Orthorhombic TiNbRu2 from first principles

TiNbRu2 was derived from TiTaRu2 (Pmma; itself made from TiRu by substitution) by replacing Ta by Nb.

How was it computed?
Structure relaxed by PBE in the program Quantum ESPRESSO. Also run on that structure: r2SCAN (VASP). Relaxed separately: the machine-learned potential MACE-MPA-0.

Computing times, on virtual CPUs of a shared server
Method | k-points | One run
PBE (Quantum ESPRESSO) | 9×13×5 | 4.1 min on 8 CPUs
r2SCAN (VASP) | 9×13×5 | not given
MACE-MPA-0 | n/a | under 1 s on 1 CPU
One run is the wall time to compute the 8-atom cell from scratch, at fixed geometry with those k-points, plus any analysis of its bands, orbitals and charges, which differs between methods.

The density of states is a broadened average over interpolated bands, and can be 20% or more from the value at the Fermi level itself.

Where are the atoms?
{"space_group": "Pmma (No. 51)", "abc_angstrom": [4.423, 3.08, 8.976], "angles": [90, 90, 90], "sites": [["Ti", "2e", 0.25, 0, 0.38], ["Ru", "2f", 0.25, 0.5, 0.1442], ["Ru", "2f", 0.25, 0.5, 0.6201], ["Nb", "2e", 0.75, 0, 0.1218]]}

What does the calculation predict?
Formation energy (eV/atom): PBE gives −0.479, MACE-MPA-0 gives −0.476
Volume per atom (Å³): PBE gives 15.28, MACE-MPA-0 gives 15.36
Density of states at E_F (states/eV per atom): PBE gives 0.66, r2SCAN gives 0.60

It has no band gap in PBE, and the states at the Fermi level are mainly Ru d and Nb d.

What is known of its stability?
At 0 K, MACE-MPA-0 finds it unstable against strain.